Computed properties of SrMg2Ti2O7 (Cm)

This crystal was built from SrMg2Ti2O7 (Imm2) by rearranging the Mg and Ti atoms into a pattern of space group Cm.

VASP relaxed the cell in HSE06, with PBE PAW potentials (O, Mg, Ti_sv, Sr_sv), a 520 eV cutoff, Gaussian smearing of 0.02 eV, 25% exact exchange screened at 0.2 1/Å, and energies, forces and stresses corrected to twice the k-points along each axis by r2SCAN's change. A copy was also relaxed with r2SCAN (VASP).

Computing times, on virtual CPUs of a shared AMD EPYC server
Method | k-points | One run
HSE06 (VASP) | 2×2×2 | 10 min on 16 CPUs
r2SCAN (VASP) | 4×4×4 | 3.5 min on 8 CPUs
mBJ (VASP) | 4×4×4 | 28 min on 6 CPUs
TASK (VASP) | 4×4×4 | 19 min on 6 CPUs
DD-RSH-CAM (VASP) | 2×2×2 | 8.5 min on 16 CPUs
One run is the wall time to compute the 24-atom cell from scratch, at fixed geometry with those k-points, plus any analysis of its bands, orbitals and charges, which differs between methods. One run of DD-RSH-CAM (VASP) leaves out the run for its permittivity. Semilocal runs correct the energies, forces and stresses of HSE06 (VASP) for a coarse k-mesh, and a single run's time leaves them out.

The HSE06 k-mesh is coarse, which can put its gap about 0.1 eV off.

Band gap (eV): HSE06 gives 2.55, r2SCAN gives 1.24
Formation energy (eV/atom): HSE06 gives −3.034, r2SCAN gives −3.199
Volume per atom (Å³): HSE06 gives 11.29, r2SCAN gives 11.33

In HSE06 the gap is direct in this ordered cell; the valence edge is mainly O p; the conduction edge is mainly Ti d. The hybrid DD-RSH-CAM in the program VASP disagrees on the band gap, giving 3.78 eV.

At 0 K, the machine-learned potential SevenNet-0 finds no imaginary vibration at the zone centre. In HSE06 another ordering, of space group Cm, lies 100 meV/atom lower.

The crystal is monoclinic, Cm (No. 8), with a = 5.781 Å, b = 16.216 Å, c = 5.782 Å, β = 90.3°. Its sites are O 2a (0.479, 0, 0.943), 2a (0.948, 0, 0.528), 4b (0.240, 0.1207, 0.212), 4b (0.211, 0.3645, 0.737), 4b (0.476, 0.2432, 0.969), 4b (0.477, 0.2604, 0.488), 4b (0.214, 0.3784, 0.211), 4b (0.236, 0.1344, 0.738); Mg 4b (0.227, 0.2502, 0.228), 4b (0.485, 0.3878, 0.467); Ti 4b (0.232, 0.2507, 0.725), 4b (0.475, 0.1141, 0.998); Sr 2a (0.979, 0, 0.954), 2a (0.510, 0, 0.491).